Relaxed structures: Mo3C2P

In Mo3C2P, one C atom in 8 was replaced by B, Se or Te. All runs used one cell of 24 atoms, in which the atoms and the lattice relaxed.

B substituting for C in Mo3C2P (R32), 1 in 8, relaxed in PBE (GPAW):
{"group": "R3", "cell": {"a": 10.562, "c": 8.884}, "sites": [["B", "3a", 0, 0, 0.6734], ["C", "3a", 0, 0, 0.332], ["C", "9b", 0.166, 0.3333, 0.6658], ["C", "9b", 0.1667, 0.8322, 0.0026], ["Mo", "9b", 0.0002, 0.6576, 0.4993], ["Mo", "9b", 0.0006, 0.1591, 0.4975], ["Mo", "9b", 0.0094, 0.179, 0.8354], ["Mo", "9b", 0.1674, 0.492, 0.8331], ["P", "3a", 0, 0, 0.9973], ["P", "9b", 0.1678, 0.8322, 0.3321]]}

Se substituting for C in Mo3C2P (R32), 1 in 8, relaxed in PBE (GPAW):
{"group": "R3", "cell": {"a": 10.685, "c": 8.997}, "sites": [["C", "3a", 0, 0, 0.9973], ["C", "9b", 0.1661, 0.3355, 0.3355], ["C", "9b", 0.1667, 0.8313, 0.6667], ["Mo", "9b", 0.0024, 0.6574, 0.1663], ["Mo", "9b", 0.0072, 0.1888, 0.5098], ["Mo", "9b", 0.1675, 0.003, 0.1566], ["Mo", "9b", 0.1687, 0.4929, 0.5002], ["P", "3a", 0, 0, 0.664], ["P", "9b", 0.1647, 0.831, 0.9963], ["Se", "3a", 0, 0, 0.3449]]}

Te substituting for C in Mo3C2P (R32), 1 in 8, relaxed in PBE (GPAW):
{"group": "R3", "cell": {"a": 10.749, "c": 9.096}, "sites": [["C", "3a", 0, 0, 0.9945], ["C", "9b", 0.1655, 0.829, 0.6661], ["C", "9b", 0.1672, 0.3372, 0.3402], ["Mo", "9b", 0.0034, 0.658, 0.1662], ["Mo", "9b", 0.0062, 0.1951, 0.5147], ["Mo", "9b", 0.1675, 0.4947, 0.8167], ["Mo", "9b", 0.1698, 0.494, 0.4996], ["P", "3a", 0, 0, 0.6625], ["P", "9b", 0.1648, 0.8305, 0.9947], ["Te", "3a", 0, 0, 0.3487]]}
